In5Ga2AlP8 (Pm)

The starting structure is that of InP (F-43m), with 1/4 of the In replaced by Ga and 1/8 of the In replaced by Al in one ordered arrangement.

Method
The geometry is from PBEsol (VASP, 520 eV cutoff) under symmetry constraints. Single-point runs followed with the hybrid HSE06@PBE (GPAW). Values from the machine-learned potential PET-OMAD-S follow a separate relaxation.

Computing times, on virtual CPUs of a shared server
Method | k-points | One run
PBEsol (VASP) | 4×7×3 | not given
r2SCAN (GPAW) | 4×7×3 | 23 min on 8 CPUs
HSE06@PBE (GPAW) | 2×4×2 | 5.7 min on 4 CPUs
PET-OMAD-S | n/a | under 1 s on 1 CPU
One run is the wall time to compute the 16-atom cell from scratch, at fixed geometry with those k-points, plus any analysis of its bands, orbitals and charges, which differs between methods.

The formation energy's elemental references include orthorhombic P.

Structure
The crystal is monoclinic, Pm (No. 6), with a = 8.090 Å, b = 4.040 Å, c = 11.439 Å, β = 90.1°. Its sites are Al 1b (0.745, 1/2, 0.2454); P 1a (0.250, 0, 0.3727), 1a (0.748, 0, 0.3621), 1b (0.011, 1/2, 0.6355), 1b (0.489, 1/2, 0.6308), 1a (0.739, 0, 0.8827), 1a (0.262, 0, 0.8726), 1b (0.510, 1/2, 0.1151), 1b (0.989, 1/2, 0.1304); Ga 1a (0.500, 0, 0.9991), 1b (0.255, 1/2, 0.7549); In 1a (0.002, 0, 0.9999), 1b (0.255, 1/2, 0.2442), 1a (0.501, 0, 0.4998), 1a (0.999, 0, 0.5007), 1b (0.747, 1/2, 0.7541).

Stability
At 0 K, PET-OMAD-S finds no imaginary vibration in a supercell of 32 atoms.

Properties
Band gap (eV): PBEsol gives 0.86, HSE06@PBE gives 1.67
Formation energy (eV/atom): PBEsol gives −0.275, PET-OMAD-S gives −0.276
Volume per atom (Å³): PBEsol gives 23.36, PET-OMAD-S gives 23.40
Bulk modulus (GPa): PET-OMAD-S gives 69

In PBEsol the gap is direct; the valence edge is mainly P p; the conduction edge is mainly P s and Ga s. The tight-binding model GFN1-xTB has no result, as it failed a test of convergence.